Relaxed structures: EuO

A uniaxial stress strained EuO along [111]. Positive strain is tensile. The atoms and the rest of the lattice relaxed, so that the only stress is the imposed one.

EuO (Fm-3m), -1% uniaxial strain along [111], spin-polarized, relaxed in PBE (VASP):
{"group": "R-3m", "cell": {"a": 3.585, "c": 8.671}, "sites": [["Eu", "3a", 0, 0, 0], ["O", "3b", 0, 0, 0.5]]}

EuO (Fm-3m), -0.5% uniaxial strain along [111], spin-polarized, relaxed in PBE (VASP):
{"group": "R-3m", "cell": {"a": 3.58, "c": 8.715}, "sites": [["Eu", "3a", 0, 0, 0], ["O", "3b", 0, 0, 0.5]]}

EuO (Fm-3m), +0.5% uniaxial strain along [111], spin-polarized, relaxed in PBE (VASP):
{"group": "R-3m", "cell": {"a": 3.571, "c": 8.802}, "sites": [["Eu", "3a", 0, 0, 0], ["O", "3b", 0, 0, 0.5]]}

EuO (Fm-3m), +1% uniaxial strain along [111], spin-polarized, relaxed in PBE (VASP):
{"group": "R-3m", "cell": {"a": 3.567, "c": 8.846}, "sites": [["Eu", "3a", 0, 0, 0], ["O", "3b", 0, 0, 0.5]]}

EuO (Fm-3m), +1% uniaxial strain along [111], other dimensions held, spin-polarized, relaxed in PBE (VASP):
{"group": "R-3m", "cell": {"a": 3.576, "c": 8.846}, "sites": [["Eu", "3a", 0, 0, 0], ["O", "3b", 0, 0, 0.5]]}
